Tetragonal ZrWTi2Si4 from first principles

ZrWTi2Si4 was built from ZrWTi2C4 (I-4m2; itself made from TiNbN2 by substitution) by replacing C by Si.

Method
The DFT code relaxed the cell in PBEsol, with the DFT code's soft PAW datasets, plane waves to 420 eV, Gaussian smearing of 0.1 eV. A copy was also relaxed with r2SCAN.

Computing times, on virtual CPUs of a shared Intel Xeon (Granite Rapids) server
Method | k-points | One run
PBEsol | 12×12×12 | 2.9 min on 1 CPU
r2SCAN | 12×12×12 | 2.4 min on 2 CPUs
One run is the wall time to compute the 8-atom cell from scratch, at fixed geometry with those k-points, plus any analysis of its bands, orbitals and charges, which differs between methods.

A machine-learned potential finds that this structure, once disturbed, distorts and gains at least 276 meV per atom. The density of states is a broadened average over interpolated bands, and can be 20% or more from the value at the Fermi level itself.

Structure
data_ZrWTi2Si4
_symmetry_space_group_name_H-M 'I-4m2'
_symmetry_Int_Tables_number 119
_cell_length_a 5.093
_cell_length_b 5.093
_cell_length_c 10.154
_cell_angle_alpha 90
_cell_angle_beta 90
_cell_angle_gamma 90
loop_
_atom_site_label
_atom_site_fract_x
_atom_site_fract_y
_atom_site_fract_z
Si1 0 0 0.2439
Si2 0 0.5 0.0008
Ti1 0 0 0
Ti2 0 0.5 0.25
Zr1 0 0 0.5
W1 0.5 0 0.25

Stability
At 0 K, PBEsol finds no imaginary vibration at the zone centre.

Properties
Formation energy (eV/atom): PBEsol gives −0.292, r2SCAN gives −0.244
Volume per atom (Å³): PBEsol gives 16.46, r2SCAN gives 16.89
Bulk modulus (GPa): PBEsol gives 139
Density of states at E_F (states/eV per atom): PBEsol gives 0.55, r2SCAN gives 0.52
Shear modulus (GPa): PBEsol gives 36
Highest phonon at Γ (cm⁻¹): PBEsol gives 444

It has no band gap in PBEsol, and the states at the Fermi level are mainly Ti d and W d.